Relaxed structures: InSbTe3

Biaxial strain was applied to a sheet of InSbTe3 in its plane. Positive strain is tensile. Only the atoms relaxed in the strained cells.

A sheet of InSbTe3, -1.5% biaxial strain in its plane, relaxed in PBEsol (Quantum ESPRESSO):
5
Lattice="4.1722 0 0 -2.0861 3.6133 0 0 0 20.1126" pbc="T T F"
Te 2.086 1.204 6.477
In 0 2.409 7.992
Te 0 0 9.946
Sb 2.086 1.204 11.932
Te 0 2.409 13.658

A sheet of InSbTe3, -0.75% biaxial strain in its plane, relaxed in PBEsol (Quantum ESPRESSO):
5
Lattice="4.204 0 0 -2.102 3.6408 0 0 0 20.1126" pbc="T T F"
Te 2.102 1.214 6.505
In 0 2.427 8.004
Te 0 0 9.95
Sb 2.102 1.214 11.917
Te 0 2.427 13.628

A sheet of InSbTe3, +0.75% biaxial strain in its plane, relaxed in PBEsol (Quantum ESPRESSO):
5
Lattice="4.2676 0 0 -2.1338 3.6958 0 0 0 20.1126" pbc="T T F"
Te 2.134 1.232 6.56
In 0 2.464 8.027
Te 0 0 9.958
Sb 2.134 1.232 11.892
Te 0 2.464 13.569

A sheet of InSbTe3, +1.5% biaxial strain in its plane, relaxed in PBEsol (Quantum ESPRESSO):
5
Lattice="4.2993 0 0 -2.1497 3.7233 0 0 0 20.1126" pbc="T T F"
Te 2.15 1.241 6.588
In 0 2.482 8.039
Te 0 0 9.962
Sb 2.15 1.241 11.878
Te 0 2.482 13.538
